Relaxed structures: FeCoB2

Shear strain was applied to FeCoB2 between [100] and [010]. The strain is the decrease of the right angle between them, in hundredths of a radian. Indices refer to the conventional cell of the ordered crystal (P21/m). Only the atoms relaxed in the strained cells.

FeCoB2 (P21/m), +1.2% shear strain between [100] and [010], spin-polarized, relaxed in PBEsol (VASP):
{"group": "P-1", "cell": {"a": 3.003, "b": 3.921, "c": 5.182, "alpha": 89.35, "beta": 89.99, "gamma": 89.31}, "sites": [["B", "2i", 0.2498, 0.1237, 0.0323], ["B", "2i", 0.2504, 0.3798, 0.5375], ["Co", "2i", 0.2504, 0.624, 0.1775], ["Fe", "2i", 0.2495, 0.8743, 0.6778]]}

FeCoB2 (P21/m), +2.4% shear strain between [100] and [010], spin-polarized, relaxed in PBEsol (VASP):
{"group": "P-1", "cell": {"a": 3.003, "b": 3.922, "c": 5.182, "alpha": 89.35, "beta": 89.98, "gamma": 88.62}, "sites": [["B", "2i", 0.2496, 0.1238, 0.0323], ["B", "2i", 0.2507, 0.3797, 0.5375], ["Co", "2i", 0.2508, 0.624, 0.1775], ["Fe", "2i", 0.2491, 0.8742, 0.6778]]}

FeCoB2 (P21/m), +3.6% shear strain between [100] and [010], spin-polarized, relaxed in PBEsol (VASP):
{"group": "P-1", "cell": {"a": 3.003, "b": 3.922, "c": 5.182, "alpha": 89.35, "beta": 89.98, "gamma": 87.94}, "sites": [["B", "2i", 0.2494, 0.1238, 0.0324], ["B", "2i", 0.2511, 0.3796, 0.5375], ["Co", "2i", 0.2513, 0.6239, 0.1775], ["Fe", "2i", 0.2486, 0.8742, 0.6778]]}
